Relaxed structures: Cr4CoRh

In Cr4CoRh, every Cr atom was replaced by Fe, Mo or Ta. Each began in the structure of Cr4CoRh, and the atoms and the lattice relaxed within its symmetry.

Cr4CoRh (F-43m), relaxed in r2SCAN (our DFT code):
{"group": "F-43m", "cell": {"a": 6.546}, "sites": [["Co", "4a", 0, 0, 0], ["Cr", "16e", 0.1274, 0.1274, 0.3726], ["Rh", "4d", 0.25, 0.25, 0.75]]}

Cr4CoRh (F-43m), relaxed in PBEsol (our DFT code):
{"group": "F-43m", "cell": {"a": 6.518}, "sites": [["Co", "4a", 0, 0, 0], ["Cr", "16e", 0.1269, 0.1269, 0.3731], ["Rh", "4d", 0.25, 0.25, 0.75]]}

Cr4CoRh (F-43m), relaxed in MS-B86bl (VASP):
{"group": "F-43m", "cell": {"a": 6.528}, "sites": [["Co", "4a", 0, 0, 0], ["Cr", "16e", 0.1273, 0.1273, 0.3727], ["Rh", "4d", 0.25, 0.25, 0.75]]}

Cr4CoRh (F-43m), relaxed in HSE06 (our DFT code):
{"group": "F-43m", "cell": {"a": 6.514}, "sites": [["Co", "4a", 0, 0, 0], ["Cr", "16e", 0.13, 0.13, 0.37], ["Rh", "4d", 0.25, 0.25, 0.75]]}

Fe4CoRh (F-43m), spin-polarized, relaxed in PBEsol (our DFT code):
{"group": "F-43m", "cell": {"a": 6.481}, "sites": [["Co", "4a", 0, 0, 0], ["Fe", "16e", 0.1254, 0.1254, 0.3746], ["Rh", "4d", 0.25, 0.25, 0.75]]}

Fe4CoRh (F-43m), spin-polarized, relaxed in MS-B86bl (VASP):
{"group": "F-43m", "cell": {"a": 6.606}, "sites": [["Co", "4a", 0, 0, 0], ["Fe", "16e", 0.1251, 0.1251, 0.6251], ["Rh", "4c", 0.25, 0.25, 0.25]]}

Fe4CoRh (F-43m), spin-polarized, relaxed in HSE06 (our DFT code):
{"group": "F-43m", "cell": {"a": 6.779}, "sites": [["Co", "4a", 0, 0, 0], ["Fe", "16e", 0.1254, 0.1254, 0.6254], ["Rh", "4c", 0.25, 0.25, 0.25]]}

Mo4CoRh (F-43m), spin-polarized, relaxed in PBEsol (our DFT code):
{"group": "F-43m", "cell": {"a": 7.128}, "sites": [["Co", "4a", 0, 0, 0], ["Mo", "16e", 0.1258, 0.1258, 0.3742], ["Rh", "4d", 0.25, 0.25, 0.75]]}

Mo4CoRh (F-43m), spin-polarized, relaxed in MS-B86bl (VASP):
{"group": "F-43m", "cell": {"a": 7.188}, "sites": [["Co", "4a", 0, 0, 0], ["Mo", "16e", 0.1261, 0.1261, 0.6261], ["Rh", "4c", 0.25, 0.25, 0.25]]}

Mo4CoRh (F-43m), spin-polarized, relaxed in HSE06 (our DFT code):
{"group": "F-43m", "cell": {"a": 7.189}, "sites": [["Co", "4a", 0, 0, 0], ["Mo", "16e", 0.1266, 0.1266, 0.6266], ["Rh", "4c", 0.25, 0.25, 0.25]]}

Ta4CoRh (F-43m), not the ground state, unstable to distortion according to a learned potential, relaxed in PBEsol (our DFT code) (doubtful):
{"group": "F-43m", "cell": {"a": 7.383}, "sites": [["Co", "4a", 0, 0, 0], ["Rh", "4c", 0.25, 0.25, 0.25], ["Ta", "16e", 0.1251, 0.1251, 0.6251]]}

Ta4CoRh (F-43m), not the ground state, unstable to distortion according to a learned potential, relaxed in MS-B86bl (VASP) (doubtful):
{"group": "F-43m", "cell": {"a": 7.405}, "sites": [["Co", "4a", 0, 0, 0], ["Rh", "4c", 0.25, 0.25, 0.25], ["Ta", "16e", 0.1252, 0.1252, 0.6252]]}

Ta4CoRh (F-43m), not the ground state, unstable to distortion according to a learned potential, relaxed in HSE06 (our DFT code) (doubtful):
{"group": "F-43m", "cell": {"a": 7.412}, "sites": [["Co", "4a", 0, 0, 0], ["Rh", "4d", 0.25, 0.25, 0.75], ["Ta", "16e", 0.1253, 0.1253, 0.3747]]}

Mo4CoRh (F-43m), held on the lattice of Cr4CoRh, relaxed in r2SCAN (our DFT code):
{"group": "F-43m", "cell": {"a": 6.546}, "sites": [["Co", "4a", 0, 0, 0], ["Mo", "16e", 0.1255, 0.1255, 0.3745], ["Rh", "4d", 0.25, 0.25, 0.75]]}

Mo4CoRh (F-43m), held on the lattice of Cr4CoRh, relaxed in PBEsol (our DFT code):
{"group": "F-43m", "cell": {"a": 6.518}, "sites": [["Co", "4a", 0, 0, 0], ["Mo", "16e", 0.1255, 0.1255, 0.3745], ["Rh", "4d", 0.25, 0.25, 0.75]]}

Mo4CoRh (F-43m), held on the lattice of Cr4CoRh, relaxed in MS-B86bl (VASP):
{"group": "F-43m", "cell": {"a": 6.528}, "sites": [["Co", "4a", 0, 0, 0], ["Mo", "16e", 0.1254, 0.1254, 0.3746], ["Rh", "4d", 0.25, 0.25, 0.75]]}

Mo4CoRh (F-43m), held on the lattice of Cr4CoRh, relaxed in HSE06 (our DFT code):
{"group": "F-43m", "cell": {"a": 6.514}, "sites": [["Co", "4a", 0, 0, 0], ["Mo", "16e", 0.1255, 0.1255, 0.6255], ["Rh", "4c", 0.25, 0.25, 0.25]]}
